Relaxed structures: ScSb5Se3Te6

Sheets with different numbers of (001) layers were taken from layered ScSb5Se3Te6, stacked as in the bulk. Indices refer to the conventional cell of the ordered crystal (Cm). Each sheet stands free in vacuum, and its atoms and in-plane lattice relaxed.

ScSb5Se3Te6 (Cm), relaxed in rVV10 (our DFT code):
{"group": "Cm", "cell": {"a": 22.194, "b": 4.242, "c": 11.249, "beta": 115.89}, "sites": [["Sb", "2a", 0.0726, 0, 0.324], ["Sb", "2a", 0.0945, 0.5, 0.6908], ["Sb", "2a", 0.2351, 0.5, 0.3187], ["Sb", "2a", 0.2657, 0, 0.6884], ["Sb", "2a", 0.4032, 0, 0.3145], ["Sc", "2a", 0.4271, 0.5, 0.6608], ["Se", "2a", 0.1666, 0.5, 0.4973], ["Se", "2a", 0.3445, 0, 0.5176], ["Se", "2a", 0.4946, 0.5, 0.5083], ["Te", "2a", 0.0152, 0.5, 0.84], ["Te", "2a", 0.1428, 0, 0.1476], ["Te", "2a", 0.191, 0, 0.8577], ["Te", "2a", 0.3088, 0.5, 0.1425], ["Te", "2a", 0.3611, 0.5, 0.8468], ["Te", "2a", 0.4773, 0, 0.1449]]}

ScSb5Se3Te6 (Cm), relaxed in r2SCAN+D3(BJ) (our DFT code):
{"group": "Cm", "cell": {"a": 21.74, "b": 4.151, "c": 11.249, "beta": 115.33}, "sites": [["Sb", "2a", 0.0733, 0, 0.3279], ["Sb", "2a", 0.0932, 0.5, 0.6853], ["Sb", "2a", 0.2364, 0.5, 0.3238], ["Sb", "2a", 0.2641, 0, 0.6826], ["Sb", "2a", 0.4043, 0, 0.3201], ["Sc", "2a", 0.4267, 0.5, 0.6594], ["Se", "2a", 0.1666, 0.5, 0.4961], ["Se", "2a", 0.344, 0, 0.5157], ["Se", "2a", 0.4944, 0.5, 0.5068], ["Te", "2a", 0.0155, 0.5, 0.8344], ["Te", "2a", 0.1449, 0, 0.1565], ["Te", "2a", 0.189, 0, 0.8483], ["Te", "2a", 0.3107, 0.5, 0.1511], ["Te", "2a", 0.358, 0.5, 0.8392], ["Te", "2a", 0.479, 0, 0.1529]]}

A sheet of ScSb5Se3Te6 (Cm), 1 layer, relaxed in HSE06+D3 (VASP):
15
Lattice="4.1251 0 0 -2.0626 10.8043 0 0 0 20.2327" pbc="T T F"
Te 0 2.389 6.643
Te 2.063 5.997 6.559
Te 0 9.627 6.59
Sb 2.063 3.559 8.344
Sb 0 7.205 8.272
Sb 0 0.014 8.365
Se 2.063 1.245 10.056
Se 0 4.953 10.247
Se 2.063 8.273 10.169
Sc 2.063 6.074 11.713
Sb 0 2.424 12.004
Sb 0 9.536 12.03
Te 0 7.139 13.51
Te 2.063 3.721 13.569
Te 0 0.021 13.682

A sheet of ScSb5Se3Te6 (Cm), 1 layer, relaxed in rVV10 (our DFT code):
15
Lattice="4.2151 0 0 -2.1075 11.0145 0 0 0 20.2327" pbc="T T F"
Te 2.108 6.114 6.465
Te 0 9.818 6.498
Te 0 2.442 6.556
Sb 0 7.351 8.215
Sb 0 0.016 8.326
Sb 2.108 3.638 8.298
Se 2.108 1.261 10.076
Se 2.108 8.428 10.182
Se 0 5.051 10.26
Sc 2.108 6.192 11.732
Sb 0 2.473 12.066
Sb 0 9.719 12.096
Te 2.108 3.834 13.639
Te 0 7.229 13.554
Te 0 0.016 13.789

A sheet of ScSb5Se3Te6 (Cm), 1 layer, relaxed in r2SCAN+D3(BJ) (our DFT code):
15
Lattice="4.1452 0 0 -2.0726 10.843 0 0 0 20.2327" pbc="T T F"
Te 2.073 6.022 6.541
Te 0 2.402 6.63
Te 0 9.664 6.576
Sb 2.073 3.581 8.338
Sb 0 7.233 8.266
Sb 0 0.016 8.364
Se 2.073 1.249 10.065
Se 2.073 8.292 10.172
Se 0 4.975 10.254
Sc 2.073 6.092 11.724
Sb 0 2.434 12.006
Sb 0 9.566 12.033
Te 0 7.158 13.513
Te 2.073 3.736 13.577
Te 0 0.016 13.693

A sheet of ScSb5Se3Te6 (Cm), 2 layers, relaxed in HSE06+D3 (VASP):
30
Lattice="4.1283 0 0 -2.0642 10.812 0 0 0 30.3533" pbc="T T F"
Te 2.064 6.003 6.518
Te 0 2.394 6.601
Te 0 9.636 6.552
Sb 0 7.215 8.231
Sb 0 0.018 8.327
Sb 2.064 3.569 8.296
Se 2.064 1.247 10.015
Se 2.064 8.281 10.122
Se 0 4.962 10.205
Sc 2.064 6.081 11.669
Sb 0 2.44 11.951
Sb 0 9.558 11.972
Te 2.064 3.732 13.52
Te 0 7.153 13.457
Te 0 0.028 13.63
Te 2.064 1.206 16.741
Te 0 4.844 16.758
Te 2.064 8.412 16.806
Sb 0 2.423 18.453
Sb 2.064 6.043 18.535
Sb 0 9.578 18.507
Se 0 7.256 20.219
Se 2.064 3.488 20.334
Se 0 0.171 20.415
Sc 2.064 1.286 21.879
Sb 0 4.751 22.193
Sb 2.064 8.449 22.163
Te 0 2.354 23.675
Te 0 9.74 23.729
Te 2.064 6.043 23.839

A sheet of ScSb5Se3Te6 (Cm), 2 layers, relaxed in rVV10 (our DFT code):
30
Lattice="4.2278 -0.0001 0 -2.1141 11.0508 0 0 0 30.3533" pbc="T T F"
Te 2.113 6.13 6.445
Te -0.001 2.452 6.539
Te -0.001 9.848 6.481
Sb -0.001 7.372 8.19
Sb -0.001 0.014 8.302
Sb 2.113 3.652 8.271
Se 2.113 1.266 10.048
Se -0.001 5.08 10.24
Se 2.113 8.452 10.15
Sc 2.113 6.216 11.707
Sb -0.001 2.498 12.021
Sb -0.001 9.767 12.04
Te -0.001 7.27 13.521
Te 2.113 3.848 13.609
Te -0.001 0.022 13.743
Te 2.114 1.241 16.638
Te 0.001 4.956 16.657
Te 2.114 8.595 16.696
Sb 0.001 2.486 18.393
Sb 0.001 9.797 18.439
Sb 2.115 6.182 18.487
Se 0.001 7.409 20.22
Se 2.115 3.559 20.333
Se 0.001 0.176 20.412
Sc 2.115 1.315 21.879
Sb 0.001 4.855 22.245
Sb 2.115 8.643 22.208
Te 0.001 2.359 23.698
Te 0.001 9.998 23.778
Te 2.115 6.175 23.924

A sheet of ScSb5Se3Te6 (Cm), 2 layers, relaxed in r2SCAN+D3(BJ) (our DFT code):
30
Lattice="4.149 0 0 -2.0745 10.8537 0 0 0 30.3533" pbc="T T F"
Te 2.075 6.027 6.504
Te 0 9.673 6.539
Te 0 2.407 6.594
Sb 0 7.24 8.227
Sb 0 0.016 8.324
Sb 2.075 3.587 8.296
Se 2.075 1.252 10.024
Se 2.075 8.302 10.129
Se 0 4.987 10.216
Sc 2.075 6.101 11.686
Sb 0 2.451 11.953
Sb 0 9.589 11.973
Te 2.075 3.746 13.53
Te 0 7.176 13.467
Te 0 0.023 13.636
Te 2.075 1.218 16.726
Te 0 4.865 16.742
Te 2.075 8.447 16.788
Sb 0 2.435 18.45
Sb 2.075 6.068 18.53
Sb 0 9.622 18.497
Se 0 7.284 20.224
Se 2.075 3.494 20.337
Se 0 0.177 20.42
Sc 2.075 1.289 21.887
Sb 0 4.767 22.196
Sb 2.075 8.485 22.162
Te 0 2.357 23.676
Te 0 9.782 23.734
Te 2.075 6.065 23.848
